Relaxed structures: PtAg3

In PtAg3, every Pt atom was replaced by Li, Zn, Ga or Au. Each began in the structure of PtAg3, and the atoms and the lattice relaxed within its symmetry.

PtAg3 (Pm-3m), relaxed in rVV10 (VASP):
{"group": "Pm-3m", "cell": {"a": 4.125}, "sites": [["Ag", "3c", 0, 0.5, 0.5], ["Pt", "1a", 0, 0, 0]]}

PtAg3 (Pm-3m), relaxed in OFR2 (VASP):
{"group": "Pm-3m", "cell": {"a": 4.019}, "sites": [["Ag", "3c", 0, 0.5, 0.5], ["Pt", "1a", 0, 0, 0]]}

PtAg3 (Pm-3m), relaxed in rev-vdW-DF2 (CP2K):
{"group": "Pm-3m", "cell": {"a": 4.069}, "sites": [["Ag", "3c", 0, 0.5, 0.5], ["Pt", "1a", 0, 0, 0]]}

LiAg3 (Pm-3m), relaxed in rVV10 (VASP):
{"group": "Pm-3m", "cell": {"a": 4.11}, "sites": [["Ag", "3c", 0, 0.5, 0.5], ["Li", "1a", 0, 0, 0]]}

LiAg3 (Pm-3m), relaxed in OFR2 (VASP):
{"group": "Pm-3m", "cell": {"a": 4.003}, "sites": [["Ag", "3c", 0, 0.5, 0.5], ["Li", "1a", 0, 0, 0]]}

LiAg3 (Pm-3m), relaxed in rSCAN (VASP):
{"group": "Pm-3m", "cell": {"a": 4.041}, "sites": [["Ag", "3c", 0, 0.5, 0.5], ["Li", "1a", 0, 0, 0]]}

LiAg3 (Pm-3m), relaxed in rev-vdW-DF2 (CP2K):
{"group": "Pm-3m", "cell": {"a": 4.067}, "sites": [["Ag", "3c", 0, 0.5, 0.5], ["Li", "1a", 0, 0, 0]]}

ZnAg3 (Pm-3m), relaxed in rVV10 (VASP):
{"group": "Pm-3m", "cell": {"a": 4.115}, "sites": [["Ag", "3c", 0, 0.5, 0.5], ["Zn", "1a", 0, 0, 0]]}

ZnAg3 (Pm-3m), relaxed in OFR2 (VASP):
{"group": "Pm-3m", "cell": {"a": 4.006}, "sites": [["Ag", "3c", 0, 0.5, 0.5], ["Zn", "1a", 0, 0, 0]]}

ZnAg3 (Pm-3m), relaxed in rSCAN (VASP):
{"group": "Pm-3m", "cell": {"a": 4.039}, "sites": [["Ag", "3c", 0, 0.5, 0.5], ["Zn", "1a", 0, 0, 0]]}

ZnAg3 (Pm-3m), relaxed in rev-vdW-DF2 (CP2K):
{"group": "Pm-3m", "cell": {"a": 4.064}, "sites": [["Ag", "3c", 0, 0.5, 0.5], ["Zn", "1a", 0, 0, 0]]}

GaAg3 (Pm-3m), relaxed in rVV10 (VASP):
{"group": "Pm-3m", "cell": {"a": 4.155}, "sites": [["Ag", "3c", 0, 0.5, 0.5], ["Ga", "1a", 0, 0, 0]]}

GaAg3 (Pm-3m), relaxed in OFR2 (VASP):
{"group": "Pm-3m", "cell": {"a": 4.038}, "sites": [["Ag", "3c", 0, 0.5, 0.5], ["Ga", "1a", 0, 0, 0]]}

GaAg3 (Pm-3m), relaxed in rSCAN (VASP):
{"group": "Pm-3m", "cell": {"a": 4.074}, "sites": [["Ag", "3c", 0, 0.5, 0.5], ["Ga", "1a", 0, 0, 0]]}

GaAg3 (Pm-3m), relaxed in rev-vdW-DF2 (CP2K):
{"group": "Pm-3m", "cell": {"a": 4.103}, "sites": [["Ag", "3c", 0, 0.5, 0.5], ["Ga", "1a", 0, 0, 0]]}

AuAg3 (Pm-3m), relaxed in rVV10 (VASP):
{"group": "Pm-3m", "cell": {"a": 4.18}, "sites": [["Ag", "3c", 0, 0.5, 0.5], ["Au", "1a", 0, 0, 0]]}

AuAg3 (Pm-3m), relaxed in OFR2 (VASP):
{"group": "Pm-3m", "cell": {"a": 4.069}, "sites": [["Ag", "3c", 0, 0.5, 0.5], ["Au", "1a", 0, 0, 0]]}

AuAg3 (Pm-3m), relaxed in rev-vdW-DF2 (CP2K):
{"group": "Pm-3m", "cell": {"a": 4.117}, "sites": [["Ag", "3c", 0, 0.5, 0.5], ["Au", "1a", 0, 0, 0]]}

LiAg3 (Pm-3m), held on the lattice of PtAg3, relaxed in r2SCAN (our DFT code):
{"group": "Pm-3m", "cell": {"a": 4.051}, "sites": [["Ag", "3c", 0, 0.5, 0.5], ["Li", "1a", 0, 0, 0]]}

LiAg3 (Pm-3m), held on the lattice of PtAg3, relaxed in rVV10 (VASP):
{"group": "Pm-3m", "cell": {"a": 4.125}, "sites": [["Ag", "3c", 0, 0.5, 0.5], ["Li", "1a", 0, 0, 0]]}

LiAg3 (Pm-3m), held on the lattice of PtAg3, relaxed in OFR2 (VASP):
{"group": "Pm-3m", "cell": {"a": 4.019}, "sites": [["Ag", "3c", 0, 0.5, 0.5], ["Li", "1a", 0, 0, 0]]}

LiAg3 (Pm-3m), held on the lattice of PtAg3, relaxed in rSCAN (VASP):
{"group": "Pm-3m", "cell": {"a": 4.05}, "sites": [["Ag", "3c", 0, 0.5, 0.5], ["Li", "1a", 0, 0, 0]]}

LiAg3 (Pm-3m), held on the lattice of PtAg3, relaxed in rev-vdW-DF2 (CP2K):
{"group": "Pm-3m", "cell": {"a": 4.069}, "sites": [["Ag", "3c", 0, 0.5, 0.5], ["Li", "1a", 0, 0, 0]]}
